Relaxed structures from a DFT study of Si on N's site in Ta3N5 (Cmcm)

They can include metastable forms and reference structures, such as a clean host or a free molecule. Learned potentials proposed many of the starting structures, and made any amorphous part.

A periodic cell (N99SiTa60, charge +5), relaxed in r2SCAN:
160
Lattice="5.8084 -5.1308 10.2984 5.8084 -5.1308 -10.2984 13.553 5.1308 0" pbc="T T T"
Ta 15.495 -1.375 -9.682
N 13.579 -2 -9.532
Si 7.713 -4.049 -9.24
N 6.141 -4.677 -9.114
Ta 13.62 -3.15 -7.723
N 11.68 -2.497 -7.72
N 15.512 -2.436 -7.717
Ta 9.835 -3.1 -7.633
N 5.65 -4.675 -6.364
N 9.81 -4.653 -6.392
N 13.583 -4.666 -6.36
N 15.489 0.481 -6.373
N 9.631 -1.938 -6.023
N 13.558 -1.973 -5.908
N 17.425 -1.997 -5.902
N 21.308 -1.96 -5.927
Ta 9.697 -6.526 -5.792
Ta 11.65 -1.354 -5.752
Ta 15.498 -1.368 -5.765
Ta 19.355 -1.423 -5.76
Ta 7.73 -1.305 -5.65
Ta 5.819 -3.79 -4.491
Ta 9.682 -3.778 -4.522
Ta 13.552 -3.757 -4.54
Ta 17.421 -3.762 -4.529
Ta 15.502 1.357 -4.527
N 3.891 -3.153 -4.398
N 7.749 -3.159 -4.404
N 11.608 -3.157 -4.413
N 15.484 -3.171 -4.389
N 19.373 -3.156 -4.395
N 13.563 1.96 -4.404
N 9.644 -5.613 -3.937
N 13.536 -5.629 -3.913
N 7.741 -0.474 -3.906
N 11.603 -0.492 -3.933
N 15.503 -0.489 -3.924
N 19.409 -0.493 -3.925
Ta 9.642 -7.118 -2.6
Ta 13.539 -7.078 -2.606
N 5.821 -2.736 -2.581
N 9.686 -2.738 -2.586
N 13.545 -2.733 -2.574
N 17.425 -2.707 -2.58
N 21.308 -2.686 -2.571
Ta 3.893 -2.021 -2.603
Ta 11.611 -2.03 -2.584
Ta 15.492 -2.028 -2.581
Ta 19.359 -2.021 -2.573
N 11.624 2.402 -2.586
N 15.502 2.436 -2.577
Ta 13.552 3.096 -2.625
N 11.635 -7.861 -2.538
Ta 7.764 -2.049 -2.54
N 9.726 -5.645 -1.215
N 13.535 -5.648 -1.187
N 17.455 -5.622 -1.214
N 21.286 -5.617 -1.226
N 4.041 -0.489 -1.232
N 7.789 -0.51 -1.227
N 11.623 -0.502 -1.235
N 15.487 -0.496 -1.231
N 19.337 -0.486 -1.232
Ta 11.483 -8.925 -0.812
N 7.76 -3.188 -0.758
N 11.616 -3.166 -0.77
N 15.485 -3.173 -0.77
N 19.352 -3.151 -0.764
N 3.88 -3.132 -0.75
N 9.704 1.969 -0.769
N 13.559 1.976 -0.758
N 9.652 -8.295 -0.718
Ta 5.828 -3.781 -0.627
Ta 9.708 -3.792 -0.602
Ta 17.416 -3.751 -0.625
Ta 21.253 -3.777 -0.612
Ta 13.545 -3.724 -0.626
Ta 7.803 1.339 -0.615
Ta 11.614 1.336 -0.635
Ta 15.493 1.349 -0.635
N 13.505 -8.401 -0.532
Ta 9.606 -6.538 0.619
Ta 17.484 -6.47 0.613
Ta 13.688 -6.426 0.626
Ta 3.883 -1.476 0.573
Ta 7.769 -1.392 0.624
Ta 11.616 -1.379 0.622
Ta 15.483 -1.375 0.618
Ta 19.325 -1.366 0.618
Ta 13.533 3.644 0.563
N 13.55 -2.014 0.746
N 15.49 3.124 0.732
N 15.554 -7.088 0.769
N 5.823 -1.956 0.769
N 9.695 -2.009 0.759
N 17.409 -1.985 0.754
N 21.275 -1.951 0.757
N 11.617 3.158 0.772
N 9.76 -4.689 1.234
N 21.29 -4.65 1.222
N 5.796 -4.645 1.216
N 17.447 -4.646 1.227
N 3.481 0.461 1.183
N 7.798 0.46 1.221
N 11.624 0.474 1.214
N 15.485 0.474 1.216
N 13.548 -4.647 1.262
N 13.481 -7.873 2.245
N 9.652 -7.585 2.528
Ta 5.82 -3.122 2.567
Ta 9.701 -3.132 2.565
Ta 13.55 -3.098 2.598
Ta 17.408 -3.115 2.579
Ta 21.251 -3.131 2.573
N 3.877 -2.42 2.556
N 7.759 -2.448 2.575
N 11.621 -2.415 2.583
N 15.482 -2.418 2.581
N 19.346 -2.425 2.571
Ta 11.622 1.993 2.584
Ta 15.491 2 2.571
N 13.558 2.698 2.567
Ta 11.464 -8.302 2.706
N 5.806 -4.661 3.912
N 9.681 -4.659 3.929
N 17.426 -4.655 3.918
N 13.533 -4.643 3.936
N 11.619 0.47 3.927
N 15.497 0.484 3.923
N 11.65 -7.094 4.3
N 5.821 -1.99 4.376
N 9.683 -1.993 4.388
N 13.55 -1.984 4.417
N 17.425 -1.982 4.394
N 21.306 -1.966 4.376
Ta 7.754 -1.393 4.508
Ta 11.607 -1.37 4.53
Ta 15.498 -1.367 4.532
Ta 19.359 -1.383 4.52
Ta 9.652 -6.495 4.554
Ta 5.823 -3.782 5.722
Ta 9.671 -3.758 5.738
Ta 17.422 -3.758 5.767
Ta 13.552 -3.709 5.778
Ta 15.505 1.366 5.76
N 7.745 -3.161 5.92
N 11.597 -3.16 5.943
N 15.49 -3.155 5.913
N 3.895 -3.146 5.904
N 9.666 -5.614 6.37
N 11.613 -0.484 6.382
N 15.518 -0.475 6.375
N 19.393 -0.49 6.367
N 13.562 -2.685 7.726
Ta 11.661 -1.989 7.71
Ta 15.517 -2.008 7.719
N 9.644 -2.705 7.787
N 19.164 -0.526 9.061
Ta 9.813 -3.75 9.53
N 11.668 -3.199 9.545

A periodic cell (N99SiTa60, charge +4, atomic moments summing to 0.7 μB), relaxed in r2SCAN:
160
Lattice="5.8084 -5.1308 10.2984 5.8084 -5.1308 -10.2984 13.553 5.1308 0" pbc="T T T"
Ta 15.497 -1.361 -9.67
N 13.564 -1.963 -9.526
N 5.801 -4.592 -9.085
Ta 9.697 -3.108 -7.709
Ta 13.551 -3.097 -7.718
N 11.606 -2.428 -7.722
N 15.488 -2.412 -7.713
N 9.703 -4.632 -6.373
N 13.52 -4.635 -6.371
N 15.5 0.495 -6.372
N 5.823 -4.661 -6.324
N 5.806 -1.983 -5.872
N 9.651 -1.972 -5.905
N 13.543 -1.967 -5.897
N 17.423 -1.963 -5.897
N 21.302 -1.979 -5.892
Ta 9.673 -6.473 -5.795
Ta 11.605 -1.363 -5.761
Ta 15.488 -1.364 -5.762
Ta 7.727 -1.35 -5.71
Ta 19.358 -1.405 -5.725
Ta 5.802 -3.758 -4.457
Ta 17.409 -3.765 -4.528
Ta 9.662 -3.73 -4.516
Ta 13.559 -3.726 -4.529
Ta 15.497 1.37 -4.517
N 3.869 -3.152 -4.363
N 11.607 -3.165 -4.373
N 19.351 -3.161 -4.382
N 7.732 -3.147 -4.36
N 15.487 -3.134 -4.386
N 13.56 2 -4.402
N 9.531 -5.599 -3.93
N 13.7 -5.597 -3.934
N 7.751 -0.469 -3.907
N 11.614 -0.474 -3.923
N 15.479 -0.47 -3.916
N 19.343 -0.487 -3.899
Ta 9.526 -7.148 -2.691
Ta 13.708 -7.142 -2.694
N 5.8 -2.692 -2.553
N 9.676 -2.688 -2.563
N 13.547 -2.688 -2.567
N 17.406 -2.7 -2.562
N 21.239 -2.68 -2.567
Ta 3.86 -2.008 -2.551
Ta 7.744 -2.003 -2.556
Ta 11.617 -1.991 -2.572
Ta 15.48 -2 -2.57
N 11.625 2.432 -2.573
N 15.483 2.43 -2.567
Ta 13.556 3.119 -2.583
Ta 19.307 -2.004 -2.548
N 11.616 -7.491 -2.383
N 13.191 -5.554 -1.258
Si 11.619 -6.202 -1.152
N 10.046 -5.556 -1.247
N 17.461 -5.6 -1.22
N 21.318 -5.593 -1.224
N 3.85 -0.459 -1.22
N 7.747 -0.477 -1.204
N 11.624 -0.457 -1.216
N 15.477 -0.475 -1.206
N 19.319 -0.467 -1.204
N 7.739 -3.175 -0.753
N 15.482 -3.173 -0.754
N 9.679 -8.222 -0.732
N 13.552 -8.224 -0.736
N 3.86 -3.131 -0.742
N 11.612 -3.096 -0.741
N 19.36 -3.135 -0.732
N 9.686 1.998 -0.745
N 13.552 2.03 -0.735
Ta 11.618 -8.926 -0.602
Ta 17.431 -3.753 -0.608
Ta 21.298 -3.761 -0.608
Ta 5.792 -3.747 -0.604
Ta 9.676 -3.657 -0.562
Ta 13.555 -3.661 -0.564
Ta 7.748 1.383 -0.609
Ta 11.613 1.388 -0.612
Ta 15.482 1.383 -0.612
Ta 17.459 -6.481 0.622
Ta 3.858 -1.35 0.626
Ta 7.731 -1.341 0.635
Ta 11.616 -1.342 0.631
Ta 15.489 -1.345 0.639
Ta 19.317 -1.343 0.634
Ta 13.549 3.753 0.633
Ta 9.599 -6.558 0.729
Ta 13.609 -6.563 0.731
N 15.493 -7.037 0.757
N 9.676 -1.982 0.76
N 13.547 -1.985 0.762
N 17.407 -1.956 0.777
N 5.803 -1.949 0.772
N 21.285 -1.895 0.763
N 11.618 3.184 0.776
N 15.486 3.177 0.774
N 9.649 -4.66 1.218
N 13.552 -4.668 1.217
N 5.774 -4.624 1.245
N 17.441 -4.637 1.232
N 21.298 -4.62 1.223
N 3.863 0.514 1.228
N 7.754 0.497 1.24
N 11.618 0.505 1.235
N 15.469 0.499 1.238
N 9.753 -7.55 2.499
N 13.49 -7.553 2.517
Ta 5.802 -3.082 2.56
Ta 9.679 -3.125 2.597
Ta 13.541 -3.133 2.601
Ta 17.407 -3.119 2.583
Ta 21.279 -3.122 2.595
N 3.866 -2.396 2.585
N 7.745 -2.416 2.586
N 11.61 -2.432 2.576
N 15.477 -2.437 2.582
N 19.369 -2.438 2.579
Ta 11.609 2.033 2.586
Ta 15.481 2.033 2.582
N 13.553 2.739 2.581
Ta 11.622 -8.343 2.688
N 9.708 -4.654 3.932
N 13.533 -4.652 3.935
N 5.815 -4.64 3.93
N 17.411 -4.647 3.929
N 11.603 0.492 3.928
N 15.487 0.485 3.926
N 5.806 -1.953 4.407
N 9.675 -1.984 4.399
N 13.547 -1.974 4.392
N 17.43 -1.962 4.384
N 21.326 -1.96 4.37
Ta 11.614 -1.36 4.528
Ta 15.486 -1.378 4.526
Ta 19.367 -1.403 4.532
Ta 7.745 -1.34 4.501
Ta 9.694 -6.494 4.583
Ta 5.811 -3.796 5.683
Ta 15.455 1.345 5.749
Ta 9.726 -3.758 5.753
Ta 17.424 -3.755 5.769
Ta 13.566 -3.744 5.776
N 11.629 -3.159 5.916
N 15.498 -3.146 5.91
N 3.892 -3.183 5.981
N 7.726 -3.179 5.979
N 9.687 -5.602 6.384
N 11.622 -0.482 6.374
N 15.478 -0.482 6.376
N 19.369 -0.47 6.376
N 9.739 -2.677 7.729
N 13.573 -2.705 7.731
Ta 11.673 -1.998 7.734
Ta 15.51 -2.008 7.731
N 19.363 -0.457 9.051
N 11.621 -3.142 9.555
Ta 9.681 -3.751 9.694

A periodic cell (N99SiTa60, charge +7), relaxed in r2SCAN:
160
Lattice="5.8084 -5.1308 10.2984 5.8084 -5.1308 -10.2984 13.553 5.1308 0" pbc="T T T"
Ta 15.485 -1.439 -9.701
N 13.542 -1.976 -9.55
N 5.861 -4.68 -9.115
Ta 9.741 -3.166 -7.719
Ta 13.54 -3.122 -7.731
N 11.615 -2.417 -7.74
N 15.476 -2.407 -7.73
N 9.716 -4.658 -6.36
N 5.688 -4.633 -6.354
N 13.528 -4.64 -6.367
N 15.517 0.503 -6.298
N 9.644 -1.968 -5.933
N 13.535 -1.963 -5.917
N 17.409 -1.983 -5.914
N 21.277 -1.957 -5.922
Ta 9.642 -6.514 -5.769
Ta 11.599 -1.379 -5.762
Ta 15.477 -1.42 -5.771
Ta 19.328 -1.376 -5.798
Ta 7.733 -1.352 -5.737
Ta 5.781 -3.792 -4.541
Ta 17.417 -3.757 -4.53
Ta 9.652 -3.746 -4.526
Ta 13.526 -3.745 -4.522
N 7.691 -3.156 -4.419
N 3.843 -3.062 -4.408
N 11.587 -3.136 -4.396
N 15.478 -3.123 -4.389
N 19.352 -3.133 -4.393
Ta 15.529 1.272 -4.432
N 9.644 -5.606 -3.905
N 13.513 -5.594 -3.907
N 7.7 -0.491 -3.939
N 11.641 -0.479 -3.917
N 15.504 -0.509 -3.877
N 19.36 -0.474 -3.909
N 11.579 -7.881 -2.608
Ta 9.66 -7.122 -2.631
Ta 13.492 -7.124 -2.552
N 9.652 -2.751 -2.563
N 13.534 -2.708 -2.559
N 21.295 -2.71 -2.59
Ta 7.727 -2.018 -2.576
Ta 11.605 -2.03 -2.561
Ta 19.362 -2.006 -2.613
N 11.644 2.393 -2.615
N 15.488 2.428 -2.566
Ta 13.552 3.112 -2.58
N 5.789 -2.736 -2.534
N 17.445 -2.722 -2.549
Ta 15.48 -2.056 -2.528
Ta 3.855 -2.005 -2.494
N 21.309 -5.656 -1.295
N 13.453 -5.623 -1.202
N 17.471 -5.606 -1.24
N 3.807 -0.477 -1.208
N 7.722 -0.48 -1.236
N 11.601 -0.489 -1.233
N 15.467 -0.497 -1.217
N 19.24 -0.481 -1.202
N 9.688 -5.676 -1.102
N 11.583 -3.177 -0.753
N 7.742 -3.14 -0.778
N 9.673 1.988 -0.776
N 13.548 1.984 -0.772
N 13.474 -8.27 -0.706
N 9.656 -8.241 -0.712
Ta 21.33 -3.877 -0.734
Ta 17.417 -3.775 -0.655
Ta 5.836 -3.732 -0.658
N 3.871 -3.162 -0.733
N 15.489 -3.192 -0.743
N 19.438 -3.121 -0.674
Ta 11.577 -8.967 -0.638
Ta 9.655 -3.775 -0.616
Ta 13.518 -3.76 -0.606
Ta 7.718 1.371 -0.627
Ta 11.611 1.361 -0.627
Ta 15.477 1.357 -0.607
Si 9.688 -6.72 0.28
Ta 19.28 -1.449 0.508
Ta 13.538 -6.498 0.617
Ta 17.412 -6.511 0.605
Ta 3.852 -1.391 0.642
Ta 7.732 -1.362 0.599
Ta 11.62 -1.36 0.602
Ta 15.449 -1.358 0.622
Ta 13.543 3.71 0.625
N 13.535 -1.989 0.75
N 11.607 3.139 0.749
N 15.444 -7.045 0.751
N 5.796 -2.049 0.759
N 9.671 -1.976 0.756
N 17.427 -1.883 0.759
N 15.484 3.146 0.761
N 11.259 -7.046 1.033
N 8.107 -6.939 1.121
N 21.338 -4.654 1.121
N 13.519 -4.66 1.23
N 17.376 -4.638 1.193
N 3.916 0.482 1.213
N 7.721 0.48 1.217
N 11.607 0.481 1.215
N 15.448 0.481 1.228
N 6.256 -4.725 1.281
N 9.351 -4.577 1.309
Ta 7.92 -5.318 2.434
Ta 11.805 -8.295 2.516
N 13.583 -7.692 2.502
Ta 21.057 -3.322 2.547
N 19.304 -2.595 2.542
Ta 17.331 -3.195 2.56
Ta 5.811 -3.068 2.597
Ta 13.54 -3.129 2.573
Ta 9.717 -2.966 2.585
N 3.86 -2.46 2.578
N 7.731 -2.397 2.59
N 11.635 -2.404 2.585
N 15.466 -2.442 2.565
Ta 11.603 2.005 2.57
Ta 15.467 2.015 2.578
N 13.532 2.724 2.568
N 8.022 -6.925 3.848
N 6.198 -4.701 3.842
N 13.547 -4.656 3.922
N 9.418 -4.611 3.888
N 17.382 -4.64 3.936
N 11.617 0.489 3.928
N 15.447 0.488 3.916
N 11.544 -7.046 4.213
N 5.786 -2.027 4.39
N 9.671 -1.953 4.423
N 13.547 -1.987 4.398
N 17.436 -1.879 4.353
Ta 15.462 -1.356 4.517
Ta 19.29 -1.423 4.565
Ta 7.72 -1.345 4.554
Ta 11.636 -1.347 4.552
Ta 9.77 -6.416 4.731
Ta 17.435 -3.784 5.782
Ta 5.82 -3.74 5.786
Ta 13.541 -3.748 5.757
Ta 9.649 -3.646 5.837
N 19.445 -3.115 5.791
Ta 15.474 1.357 5.755
N 3.864 -3.168 5.875
N 15.505 -3.184 5.874
N 7.717 -3.122 5.931
N 11.602 -3.149 5.91
N 19.269 -0.493 6.318
N 9.758 -5.53 6.447
N 11.611 -0.472 6.384
N 15.472 -0.497 6.356
N 9.637 -2.692 7.732
N 13.546 -2.712 7.708
Ta 15.492 -2.067 7.667
Ta 11.624 -2.016 7.724
N 19.316 -0.5 9.032
N 11.582 -3.146 9.54
Ta 9.639 -3.753 9.688

A periodic cell (N99SiTa60, charge +6, atomic moments summing to 0.5 μB), relaxed in r2SCAN:
160
Lattice="5.8084 -5.1308 10.2984 5.8084 -5.1308 -10.2984 13.553 5.1308 0" pbc="T T T"
Ta 15.496 -1.371 -9.683
N 13.585 -1.999 -9.534
Si 7.678 -4.016 -9.258
N 6.095 -4.635 -9.15
N 9.252 -4.641 -9.126
Ta 13.618 -3.155 -7.724
N 11.671 -2.518 -7.722
N 15.509 -2.426 -7.718
Ta 9.831 -3.105 -7.624
N 9.792 -4.652 -6.396
N 13.581 -4.661 -6.361
N 15.491 0.48 -6.379
N 5.641 -4.692 -6.341
N 9.612 -1.93 -6.033
N 13.551 -1.969 -5.913
N 17.423 -1.998 -5.899
N 21.299 -1.959 -5.928
Ta 9.684 -6.53 -5.796
Ta 11.642 -1.353 -5.756
Ta 15.495 -1.374 -5.766
Ta 19.353 -1.443 -5.729
Ta 7.716 -1.296 -5.647
Ta 5.816 -3.784 -4.454
Ta 9.67 -3.775 -4.522
Ta 17.409 -3.758 -4.526
Ta 13.539 -3.749 -4.542
Ta 15.501 1.356 -4.529
N 7.742 -3.158 -4.404
N 11.593 -3.152 -4.416
N 15.474 -3.166 -4.388
N 19.368 -3.153 -4.384
N 3.885 -3.147 -4.394
N 13.555 1.955 -4.423
N 9.636 -5.612 -3.939
N 13.515 -5.622 -3.916
N 7.735 -0.465 -3.911
N 11.591 -0.489 -3.94
N 15.499 -0.485 -3.928
N 19.414 -0.496 -3.914
Ta 13.547 3.081 -2.65
N 11.618 -7.855 -2.556
Ta 9.64 -7.101 -2.598
Ta 13.52 -7.066 -2.612
N 5.805 -2.731 -2.583
N 9.673 -2.733 -2.588
N 13.534 -2.722 -2.576
N 17.42 -2.701 -2.578
N 21.314 -2.687 -2.559
Ta 3.872 -2.014 -2.601
Ta 11.599 -2.021 -2.587
Ta 15.484 -2.021 -2.58
Ta 19.355 -2.021 -2.558
N 11.62 2.394 -2.598
N 15.493 2.43 -2.582
Ta 7.756 -2.04 -2.542
N 9.694 -5.634 -1.215
N 13.539 -5.635 -1.193
N 17.459 -5.618 -1.214
N 21.296 -5.611 -1.235
N 4.02 -0.473 -1.237
N 7.782 -0.505 -1.232
N 11.612 -0.494 -1.238
N 15.474 -0.485 -1.234
N 19.31 -0.477 -1.23
Ta 11.474 -8.971 -0.866
N 7.743 -3.177 -0.762
N 11.604 -3.161 -0.773
N 15.474 -3.161 -0.774
N 19.347 -3.148 -0.758
N 9.699 1.982 -0.773
N 13.551 1.994 -0.756
N 9.674 -8.284 -0.673
N 3.868 -3.113 -0.745
Ta 5.813 -3.77 -0.624
Ta 9.695 -3.772 -0.607
Ta 21.251 -3.784 -0.632
Ta 13.532 -3.708 -0.635
Ta 17.404 -3.744 -0.63
Ta 7.799 1.34 -0.619
Ta 11.606 1.343 -0.638
Ta 15.485 1.355 -0.635
N 13.467 -8.357 -0.534
Ta 9.519 -6.514 0.62
Ta 17.511 -6.458 0.606
Ta 13.767 -6.4 0.62
Ta 3.87 -1.459 0.572
Ta 7.754 -1.387 0.622
Ta 11.604 -1.371 0.621
Ta 15.465 -1.366 0.618
Ta 19.285 -1.351 0.618
Ta 13.528 3.635 0.574
N 13.537 -2.007 0.741
N 15.478 3.145 0.734
N 15.576 -7.065 0.765
N 9.682 -2.002 0.756
N 17.388 -1.986 0.753
N 5.806 -1.941 0.767
N 21.239 -1.913 0.753
N 11.612 3.166 0.768
N 9.72 -4.676 1.232
N 5.768 -4.634 1.213
N 17.453 -4.642 1.224
N 21.271 -4.637 1.206
N 7.797 0.464 1.216
N 11.614 0.481 1.21
N 15.476 0.484 1.213
N 13.567 -4.632 1.262
N 13.423 -7.831 2.214
N 9.666 -7.602 2.48
Ta 5.81 -3.111 2.562
Ta 9.69 -3.123 2.56
Ta 13.537 -3.09 2.596
Ta 17.393 -3.117 2.579
Ta 21.237 -3.144 2.579
N 3.866 -2.409 2.551
N 7.749 -2.436 2.572
N 11.61 -2.406 2.579
N 15.469 -2.409 2.58
N 19.337 -2.436 2.562
Ta 11.616 1.997 2.581
Ta 15.483 2.005 2.569
N 13.551 2.712 2.555
Ta 11.45 -8.347 2.769
N 5.8 -4.659 3.903
N 9.683 -4.653 3.924
N 17.406 -4.658 3.91
N 13.506 -4.639 3.935
N 11.612 0.477 3.926
N 15.487 0.491 3.922
N 11.635 -7.099 4.324
N 5.806 -1.988 4.372
N 9.67 -1.988 4.388
N 13.539 -1.976 4.417
N 17.419 -1.978 4.387
N 21.309 -1.967 4.355
Ta 7.74 -1.39 4.502
Ta 11.598 -1.365 4.525
Ta 15.489 -1.365 4.525
Ta 19.354 -1.383 4.505
Ta 9.644 -6.479 4.563
Ta 5.814 -3.779 5.712
Ta 9.662 -3.749 5.731
Ta 17.408 -3.758 5.757
Ta 13.537 -3.695 5.777
Ta 15.505 1.365 5.761
N 7.735 -3.154 5.915
N 11.584 -3.151 5.944
N 3.887 -3.14 5.9
N 15.478 -3.15 5.905
N 9.643 -5.61 6.368
N 11.601 -0.481 6.381
N 15.518 -0.473 6.372
N 19.39 -0.494 6.353
N 13.555 -2.676 7.725
Ta 11.653 -1.985 7.706
Ta 15.513 -2.01 7.708
N 9.626 -2.695 7.786
N 19.157 -0.542 9.03
Ta 9.808 -3.74 9.516
N 11.659 -3.206 9.545

A periodic cell (N99SiTa60, charge +3), relaxed in r2SCAN:
160
Lattice="5.8084 -5.1308 10.2984 5.8084 -5.1308 -10.2984 13.553 5.1308 0" pbc="T T T"
Ta 15.522 -1.351 -9.671
N 13.593 -1.975 -9.54
N 5.811 -4.551 -9.085
Ta 9.707 -3.113 -7.708
Ta 13.572 -3.112 -7.724
N 11.638 -2.422 -7.729
N 15.503 -2.408 -7.722
N 5.812 -4.58 -6.382
N 9.682 -4.635 -6.379
N 13.565 -4.642 -6.375
N 15.485 0.496 -6.375
N 9.686 -1.963 -5.92
N 13.562 -1.967 -5.912
N 21.297 -1.951 -5.909
N 17.436 -1.948 -5.906
Ta 9.674 -6.491 -5.782
N 5.814 -1.96 -5.82
Ta 11.63 -1.356 -5.775
Ta 15.502 -1.357 -5.766
Ta 19.365 -1.301 -5.791
Ta 7.747 -1.374 -5.721
Ta 5.817 -3.739 -4.527
Ta 9.697 -3.74 -4.544
Ta 13.564 -3.735 -4.548
Ta 17.437 -3.735 -4.526
Ta 15.488 1.377 -4.523
N 3.867 -3.149 -4.375
N 7.766 -3.146 -4.373
N 11.626 -3.137 -4.39
N 15.494 -3.143 -4.384
N 19.369 -3.142 -4.378
N 13.555 1.988 -4.391
N 9.712 -5.593 -3.928
N 13.533 -5.596 -3.928
N 7.766 -0.476 -3.915
N 11.62 -0.466 -3.93
N 15.492 -0.472 -3.92
N 19.379 -0.468 -3.93
N 11.622 -7.792 -2.559
Ta 9.685 -7.097 -2.616
Ta 13.56 -7.1 -2.613
N 5.812 -2.68 -2.559
N 9.691 -2.713 -2.56
N 13.557 -2.708 -2.565
N 17.428 -2.678 -2.565
N 21.316 -2.689 -2.558
Ta 3.866 -2.025 -2.562
Ta 7.742 -2.015 -2.555
Ta 11.625 -1.987 -2.586
Ta 15.505 -1.994 -2.57
Ta 19.369 -1.995 -2.587
N 11.622 2.436 -2.578
N 15.484 2.429 -2.571
Ta 13.557 3.113 -2.585
N 9.541 -5.591 -1.218
N 13.698 -5.595 -1.219
N 17.46 -5.608 -1.227
N 21.317 -5.6 -1.238
N 3.867 -0.471 -1.236
N 7.777 -0.487 -1.217
N 11.628 -0.467 -1.219
N 15.468 -0.474 -1.213
N 19.32 -0.463 -1.227
N 19.355 -3.15 -0.759
N 11.621 -3.127 -0.804
N 9.697 1.997 -0.759
Ta 11.622 -8.918 -0.667
N 9.709 -8.227 -0.678
N 13.537 -8.231 -0.68
Ta 9.706 -3.719 -0.677
Ta 13.535 -3.721 -0.681
N 7.752 -3.168 -0.742
N 15.48 -3.165 -0.748
N 3.864 -3.13 -0.749
N 13.554 2.005 -0.749
Ta 17.416 -3.755 -0.627
Ta 21.253 -3.772 -0.649
Ta 5.799 -3.742 -0.62
Ta 7.778 1.365 -0.616
Ta 11.634 1.386 -0.611
Ta 15.472 1.387 -0.607
Ta 9.506 -6.612 0.522
Ta 13.732 -6.614 0.526
Ta 17.516 -6.471 0.616
Ta 3.872 -1.358 0.631
Ta 7.754 -1.374 0.627
Ta 11.616 -1.358 0.622
Ta 15.46 -1.358 0.622
Ta 19.276 -1.333 0.611
N 15.567 -7.038 0.745
N 21.226 -1.9 0.747
Ta 13.562 3.829 0.658
N 5.818 -1.954 0.767
N 9.691 -2.039 0.764
N 13.54 -2.04 0.764
N 17.386 -1.963 0.763
N 11.634 3.186 0.766
N 15.488 3.186 0.765
N 10.147 -4.698 1.204
N 13.093 -4.699 1.201
N 5.761 -4.627 1.23
N 17.468 -4.632 1.223
N 21.288 -4.612 1.203
N 3.897 0.514 1.205
N 7.777 0.481 1.226
N 11.621 0.491 1.233
N 15.453 0.492 1.233
Si 11.62 -5.392 1.866
Ta 11.619 -8.1 2.547
N 9.657 -7.54 2.489
N 13.584 -7.541 2.487
Ta 5.796 -3.101 2.575
Ta 9.688 -3.074 2.644
Ta 13.549 -3.075 2.647
Ta 17.424 -3.108 2.585
Ta 21.276 -3.114 2.596
N 7.754 -2.452 2.58
N 15.476 -2.453 2.582
N 3.868 -2.405 2.574
N 11.618 -2.363 2.598
N 19.353 -2.413 2.571
Ta 11.626 2.036 2.58
Ta 15.477 2.036 2.575
N 13.557 2.739 2.574
N 5.812 -4.633 3.928
N 9.691 -4.646 3.914
N 13.549 -4.649 3.915
N 17.428 -4.636 3.923
N 11.624 0.506 3.93
N 15.488 0.5 3.925
N 5.807 -1.955 4.382
N 9.679 -1.961 4.388
N 13.552 -1.962 4.392
N 17.425 -1.952 4.386
N 21.302 -1.962 4.383
Ta 7.724 -1.357 4.528
Ta 19.362 -1.356 4.532
Ta 11.617 -1.333 4.544
Ta 15.505 -1.343 4.541
Ta 9.683 -6.506 4.573
Ta 5.809 -3.756 5.76
Ta 9.683 -3.755 5.787
Ta 13.557 -3.751 5.79
Ta 17.427 -3.747 5.767
Ta 15.484 1.388 5.764
N 11.616 -3.151 5.916
N 3.876 -3.137 5.912
N 7.746 -3.146 5.912
N 15.489 -3.15 5.905
N 9.66 -5.606 6.378
N 11.619 -0.464 6.382
N 15.495 -0.469 6.373
N 19.364 -0.469 6.378
N 9.673 -2.703 7.734
N 13.559 -2.702 7.72
Ta 11.63 -2.008 7.721
Ta 15.503 -2.013 7.717
N 19.368 -0.474 9.073
N 11.64 -3.166 9.538
Ta 9.737 -3.777 9.655
